Crystal record: LaMn2 (Fd-3m)

This crystal was modelled from UAl2 (Fd-3m) by replacing U by La, then replacing Al by Mn.

Method
r2SCAN: meta-GGA DFT (our DFT code), gave the structure
HSE06: hybrid DFT (our DFT code), relaxed for itself
PBEsol: plane-wave DFT (our DFT code), relaxed for itself

Computing times, on virtual CPUs of a shared AMD EPYC server
Method | k-points | One run
r2SCAN (our DFT code) | 8×8×8 | 46 s on 1 CPU
r2SCAN (VASP) | 8×8×8 | not given
PBEsol (our DFT code) | 8×8×8 | 22 s on 1 CPU
r2SCAN+SOC (VASP) | 8×8×8 | not given
r2SCAN+rVV10 (our DFT code) | 8×8×8 | 32 s on 1 CPU
mBEEF (VASP) | 8×8×8 | not given
HISS (our DFT code) | 7×7×7 | 73 s on 12 CPUs
HSE06 (our DFT code) | 7×7×7 | 81 s on 12 CPUs
PBEsol+DMFT (w2dynamics) | 12×12×12 | not given
One run is the wall time to compute the 6-atom cell from scratch, at fixed geometry with those k-points, plus any analysis of its bands, orbitals and charges, which differs between methods. DMFT's k-points and times are for primitive cells, which can have fewer atoms, and one run covers its bands and all the iterations of its loop.

r2SCAN tends to overstate a metal's moments. The formation energy's elemental references include antiferromagnetic fcc Mn. HSE06 tends to make a metal's bands too wide and its moments too large, so a GGA is often nearer to measurement. Bulk LaMn2 was computed with parallel spins. At its relaxed geometry under PBEsol, the lower of two antiparallel starts ends about 20 meV per magnetic atom lower, so the moment, gap and stability given are not the ground state's. That test may not hold for r2SCAN, which finds much larger moments.

Structure
The crystal is cubic (Fd-3m). Its primitive cell in JSON:
{"lattice_angstrom": [[4.0029, 2.8305, 2.8305], [4.0029, 2.8305, -2.8305], [0.0, 5.661, 0.0]], "species": ["Mn", "Mn", "Mn", "Mn", "La", "La"], "fractional": [[0.625, 0.125, 0.625], [0.625, 0.625, 0.125], [0.125, 0.625, 0.625], [0.625, 0.625, 0.625], [0.25, 0.25, 0.25], [0.0, 0.0, 0.0]]}

Stability
At 0 K, PBEsol finds no imaginary vibration at the zone centre, though LDA in the program VASP finds almost no stiffness against one strain. In r2SCAN it is unstable against its elements.

Properties
Property | Method and value
Formation energy (eV/atom) | r2SCAN gives 0.152, PBEsol gives 0.285
Spin moment per atom (μB) | r2SCAN gives 2.08, HSE06 gives 2.91, PBEsol gives 1.32
Volume per atom (Å³) | r2SCAN gives 21.38, PBEsol gives 16.63
Bulk modulus (GPa) | r2SCAN gives 40, PBEsol gives 108

It has no band gap in r2SCAN. It has none in HISS or HSE06 either. Dynamical mean-field theory (PBEsol+DMFT in w2dynamics; U = 6 eV and J = 0.76 eV on Mn d; no 4f states) describes the paramagnet at 600 K. Such results depend on U and J. The paramagnet is a metal whose carriers scatter strongly off the large moments of Mn, so no mass enhancement is given. It has unscreened d moments of up to 3.6 μB.